Relaxed structures: Ga4As3Bi

In Ga4As3Bi, a fraction x of the As atoms was replaced by P. Every composition used one cell of 8 atoms with 3 of these sites, and the atoms and the lattice relaxed.

Ga4As3Bi (P-43m), relaxed in SG4 (VASP):
{"group": "P-43m", "cell": {"a": 5.82}, "sites": [["As", "3c", 0, 0.5, 0.5], ["Bi", "1a", 0, 0, 0], ["Ga", "4e", 0.2619, 0.2619, 0.7381]]}

Ga4As3Bi (P-43m), relaxed in PBEsol+D3 (GPAW):
{"group": "P-43m", "cell": {"a": 5.815}, "sites": [["As", "3c", 0, 0.5, 0.5], ["Bi", "1a", 0, 0, 0], ["Ga", "4e", 0.2612, 0.2612, 0.7388]]}

Ga4As3Bi (P-43m), relaxed in HSEsol (VASP):
{"group": "P-43m", "cell": {"a": 5.785}, "sites": [["As", "3c", 0, 0.5, 0.5], ["Bi", "1a", 0, 0, 0], ["Ga", "4e", 0.2613, 0.2613, 0.7387]]}

Ga4As2PBi (P-42m), relaxed in PBEsol (Quantum ESPRESSO):
{"group": "P-42m", "cell": {"a": 5.784, "c": 5.751}, "sites": [["As", "2e", 0, 0.5, 0], ["Bi", "1b", 0.5, 0.5, 0.5], ["Ga", "4n", 0.2335, 0.2335, 0.2434], ["P", "1c", 0, 0, 0.5]]}

Ga4As2PBi (P-42m), relaxed in SG4 (VASP):
{"group": "P-42m", "cell": {"a": 5.771, "c": 5.736}, "sites": [["As", "2f", 0, 0.5, 0.5], ["Bi", "1a", 0, 0, 0], ["Ga", "4n", 0.2669, 0.2669, 0.2566], ["P", "1d", 0.5, 0.5, 0]]}

Ga4As2PBi (P-42m), relaxed in PBEsol+D3 (GPAW):
{"group": "P-42m", "cell": {"a": 5.77, "c": 5.742}, "sites": [["As", "2f", 0, 0.5, 0.5], ["Bi", "1a", 0, 0, 0], ["Ga", "4n", 0.2657, 0.2657, 0.2564], ["P", "1d", 0.5, 0.5, 0]]}

Ga4As2PBi (P-42m), relaxed in HSE06 (VASP):
{"group": "P-42m", "cell": {"a": 5.789, "c": 5.774}, "sites": [["As", "2e", 0, 0.5, 0], ["Bi", "1b", 0.5, 0.5, 0.5], ["Ga", "4n", 0.2343, 0.2343, 0.2437], ["P", "1c", 0, 0, 0.5]]}

Ga4As2PBi (P-42m), relaxed in HSEsol (VASP):
{"group": "P-42m", "cell": {"a": 5.737, "c": 5.72}, "sites": [["As", "2f", 0, 0.5, 0.5], ["Bi", "1a", 0, 0, 0], ["Ga", "4n", 0.2658, 0.2658, 0.2566], ["P", "1d", 0.5, 0.5, 0]]}

Ga4As2PBi (P-42m), relaxed in LDA (SIESTA):
{"group": "P-42m", "cell": {"a": 5.765, "c": 5.732}, "sites": [["As", "2f", 0, 0.5, 0.5], ["Bi", "1a", 0, 0, 0], ["Ga", "4n", 0.2663, 0.2663, 0.2564], ["P", "1d", 0.5, 0.5, 0]]}

Ga4AsP2Bi (P-42m), relaxed in PBEsol (Quantum ESPRESSO):
{"group": "P-42m", "cell": {"a": 5.705, "c": 5.737}, "sites": [["As", "1d", 0.5, 0.5, 0], ["Bi", "1a", 0, 0, 0], ["Ga", "4n", 0.2614, 0.2614, 0.7289], ["P", "2f", 0, 0.5, 0.5]]}

Ga4AsP2Bi (P-42m), relaxed in SG4 (VASP):
{"group": "P-42m", "cell": {"a": 5.689, "c": 5.721}, "sites": [["As", "1d", 0.5, 0.5, 0], ["Bi", "1a", 0, 0, 0], ["Ga", "4n", 0.2615, 0.2615, 0.7282], ["P", "2f", 0, 0.5, 0.5]]}

Ga4AsP2Bi (P-42m), relaxed in PBEsol+D3 (GPAW):
{"group": "P-42m", "cell": {"a": 5.699, "c": 5.724}, "sites": [["As", "1c", 0, 0, 0.5], ["Bi", "1b", 0.5, 0.5, 0.5], ["Ga", "4n", 0.2391, 0.2391, 0.77], ["P", "2e", 0, 0.5, 0]]}

Ga4AsP2Bi (P-42m), relaxed in HSE06 (VASP):
{"group": "P-42m", "cell": {"a": 5.724, "c": 5.745}, "sites": [["As", "1c", 0, 0, 0.5], ["Bi", "1b", 0.5, 0.5, 0.5], ["Ga", "4n", 0.2392, 0.2392, 0.7701], ["P", "2e", 0, 0.5, 0]]}

Ga4AsP2Bi (P-42m), relaxed in HSEsol (VASP):
{"group": "P-42m", "cell": {"a": 5.672, "c": 5.692}, "sites": [["As", "1c", 0, 0, 0.5], ["Bi", "1b", 0.5, 0.5, 0.5], ["Ga", "4n", 0.2391, 0.2391, 0.7701], ["P", "2e", 0, 0.5, 0]]}

Ga4AsP2Bi (P-42m), relaxed in LDA (SIESTA):
{"group": "P-42m", "cell": {"a": 5.685, "c": 5.715}, "sites": [["As", "1c", 0, 0, 0.5], ["Bi", "1b", 0.5, 0.5, 0.5], ["Ga", "4n", 0.2387, 0.2387, 0.7711], ["P", "2e", 0, 0.5, 0]]}

Ga4P3Bi (P-43m), relaxed in r2SCAN (VASP):
{"group": "P-43m", "cell": {"a": 5.669}, "sites": [["Bi", "1a", 0, 0, 0], ["Ga", "4e", 0.2653, 0.2653, 0.7347], ["P", "3c", 0, 0.5, 0.5]]}

Ga4P3Bi (P-43m), relaxed in PBEsol (Quantum ESPRESSO):
{"group": "P-43m", "cell": {"a": 5.658}, "sites": [["Bi", "1a", 0, 0, 0], ["Ga", "4e", 0.2661, 0.2661, 0.7339], ["P", "3c", 0, 0.5, 0.5]]}

Ga4P3Bi (P-43m), relaxed in SG4 (VASP):
{"group": "P-43m", "cell": {"a": 5.64}, "sites": [["Bi", "1a", 0, 0, 0], ["Ga", "4e", 0.2664, 0.2664, 0.7336], ["P", "3c", 0, 0.5, 0.5]]}

Ga4P3Bi (P-43m), relaxed in PBEsol+D3 (GPAW):
{"group": "P-43m", "cell": {"a": 5.655}, "sites": [["Bi", "1a", 0, 0, 0], ["Ga", "4e", 0.2652, 0.2652, 0.7348], ["P", "3c", 0, 0.5, 0.5]]}

Ga4P3Bi (P-43m), relaxed in HSE06 (VASP):
{"group": "P-43m", "cell": {"a": 5.676}, "sites": [["Bi", "1a", 0, 0, 0], ["Ga", "4e", 0.2651, 0.2651, 0.7349], ["P", "3c", 0, 0.5, 0.5]]}

Ga4P3Bi (P-43m), relaxed in HSEsol (VASP):
{"group": "P-43m", "cell": {"a": 5.625}, "sites": [["Bi", "1a", 0, 0, 0], ["Ga", "4e", 0.2653, 0.2653, 0.7347], ["P", "3c", 0, 0.5, 0.5]]}

Ga4P3Bi (P-43m), relaxed in LDA (SIESTA):
{"group": "P-43m", "cell": {"a": 5.636}, "sites": [["Bi", "1a", 0, 0, 0], ["Ga", "4e", 0.2661, 0.2661, 0.7339], ["P", "3c", 0, 0.5, 0.5]]}
